Monoclinic K5Br4I from first principles

This crystal was derived from Tl5Br4I (C2/m) by replacing Tl by K.

How was it computed?
We optimised the atoms and lattice with plane-wave r2SCAN in VASP, keeping the symmetry. We then ran the hybrid HSE06 (VASP) on the result. For comparison we relaxed it with PBEsol (GPAW) and the machine-learned potential PET-MAD-S 1.6.

Computing times, on virtual CPUs of a shared Intel Xeon server
Method | k-points | One run
r2SCAN (VASP) | 5×5×5 | not given
r2SCAN (GPAW) | 5×5×5 | 20 min on 8 CPUs
PBEsol (GPAW) | 5×5×5 | 6 min on 8 CPUs
SCAN (VASP) | 5×5×5 | not given
OFR2 (VASP) | 5×5×5 | not given
DD-PBE0 (VASP) | 3×3×3 | not given
HSE06 (VASP) | 3×3×3 | not given
PET-MAD-S 1.6 | n/a | under 1 s on 1 CPU
One run is the wall time to compute the 10-atom cell from scratch, at fixed geometry with those k-points, plus any analysis of its bands, orbitals and charges, which differs between methods. One run of DD-PBE0 (VASP) leaves out the run for its permittivity. Semilocal runs correct the energies, forces and stresses of HSE06 (VASP) for a coarse k-mesh, and a single run's time leaves them out.

Spin-orbit coupling is left out of the properties listed below, though the crystal holds I. The formation energy's elemental references include the Br2 molecule and the I2 molecule. The HSE06 k-mesh is coarse, which can put its gap about 0.05 eV off.

Where are the atoms?
The crystal is monoclinic (C2/m). Its primitive cell in extended XYZ format, in Å:
10
Lattice="-4.7418 0 0 2.3709 7.8613 0.0021 2.3709 2.1468 -10.1188" pbc="T T T"
Br 0 8.519 -7.129
Br 0 1.489 -2.988
Br 0 4.253 -9.107
Br 0 5.755 -1.009
I 2.371 5.004 -5.058
K 0 0 0
K -2.371 3.576 -1.92
K 2.371 6.432 -8.196
K 0 7.3 -3.978
K 0 2.708 -6.139

What does the calculation predict?
Property | r2SCAN | HSE06 | PBEsol | PET-MAD-S 1.6
Band gap (eV) | 4.53 | 4.96 | 3.86 | n/a
Formation energy (eV/atom) | −2.023 | n/a | −1.816 | −2.043
Volume per atom (Å³) | 37.72 | n/a | 36.56 | 37.70
Bulk modulus (GPa) | n/a | n/a | n/a | 14
Harmonic-mean electron mass (m_e) | 0.380 | n/a | 0.360 | n/a

In r2SCAN the gap is direct; the valence edge is mainly I p; the conduction edge is mainly Br s and K s. The hybrid DD-PBE0 in the program VASP disagrees on the band gap, giving 6.55 eV.

What is known of its stability?
At 0 K, PET-MAD-S 1.6 finds no imaginary vibration in a supercell of 40 atoms.